Monoclinic Ge3Sn3Se5Te from first principles

This crystal was derived from Pb3Sn3Se5Te (C2/m; itself made from PbSe by substitution) by replacing Pb by Ge.

Method
r2SCAN: meta-GGA DFT (VASP), gave the structure
PBEsol: plane-wave DFT (VASP), relaxed for itself
PET-OMAD-S: machine-learned potential, relaxed for itself

Computing times, on virtual CPUs of a shared Intel Xeon server
Method | k-points | One run
r2SCAN (VASP) | 6×6×4 | not given
r2SCAN (GPAW) | 6×6×4 | 6.5 min on 8 CPUs
PBEsol (VASP) | 6×6×4 | not given
HSE06 (VASP) | 3×3×2 | not given
HSEsol (VASP) | 3×3×2 | not given
PET-OMAD-S | n/a | under 1 s on 1 CPU
One run is the wall time to compute the 12-atom cell from scratch, at fixed geometry with those k-points, plus any analysis of its bands, orbitals and charges, which differs between methods.

A machine-learned potential finds that this structure, once disturbed, distorts and gains at least 35 meV per atom.

Structure
The crystal is monoclinic (C2/m). Its primitive cell in extended XYZ format, in Å:
12
Lattice="6.6037 -2.9435 -0.0094 6.6037 2.9435 -0.0094 -2.6528 0 7.8964" pbc="T T T"
Se 1.254 0 2.598
Se 5.277 0 3.939
Se 9.301 0 5.279
Se 0.026 0 6.562
Se 10.528 0 1.316
Sn 6.704 0 6.514
Sn 3.851 0 1.364
Sn -1.326 0 3.948
Te 6.604 0 -0.009
Ge 0 0 0
Ge 7.933 0 2.643
Ge 2.621 0 5.235

Properties
Property | r2SCAN | PBEsol | PET-OMAD-S
Formation energy (eV/atom) | −0.211 | −0.278 | −0.285
Volume per atom (Å³) | 25.57 | 24.76 | 24.69

It has no band gap in r2SCAN.

Stability
At 0 K, PET-OMAD-S finds it unstable, with imaginary vibration at the zone centre (down to 103i cm⁻¹).